Crystal record: Al2B3N4Sb (Cm)

Al2B3N4Sb was modelled from Al2B3N4As (Cm; itself made from BN by substitution) by replacing As by Sb.

The geometry is from PBEsol (VASP, 520 eV cutoff) under symmetry constraints. Values from the machine-learned potential PET-OMAD-S follow a separate relaxation.

Computing times, on virtual CPUs of a shared server
Method | k-points | One run
PBEsol (VASP) | 11×11×11 | 4.9 min on 2 CPUs
PET-OMAD-S | n/a | under 1 s on 1 CPU
One run is the wall time to compute the 10-atom cell from scratch, at fixed geometry with those k-points, plus any analysis of its bands, orbitals and charges, which differs between methods.

The cell's proportions changed by 26% as it relaxed. A machine-learned potential finds that this structure, once disturbed, distorts and gains at least 102 meV per atom. The density of states is a broadened average over interpolated bands, and can be 20% or more from the value at the Fermi level itself.

Property | PBEsol | PET-OMAD-S
Formation energy (eV/atom) | −0.578 | −0.563
Volume per atom (Å³) | 10.16 | 10.27
Density of states at E_F (states/eV per atom) | 0.14 | n/a

It has no band gap in PBEsol.

At 0 K, PET-OMAD-S finds it unstable, with imaginary vibration at the zone centre (down to 27i cm⁻¹).

data_Al2B3N4Sb
_symmetry_space_group_name_H-M 'Cm'
_symmetry_Int_Tables_number 8
_cell_length_a 8.808
_cell_length_b 2.841
_cell_length_c 8.52
_cell_angle_alpha 90
_cell_angle_beta 107.63
_cell_angle_gamma 90
loop_
_atom_site_label
_atom_site_fract_x
_atom_site_fract_y
_atom_site_fract_z
B1 0.8774 0 0.3341
B2 0.6166 0 0.4328
B3 0.3924 0 0.5815
N1 0.0417 0 0.3461
N2 0.8063 0 0.4731
N3 0.568 0 0.5953
N4 0.3747 0 0.7552
Al1 0.9282 0 0.9125
Al2 0.1558 0 0.7311
Sb1 0.2389 0 0.0883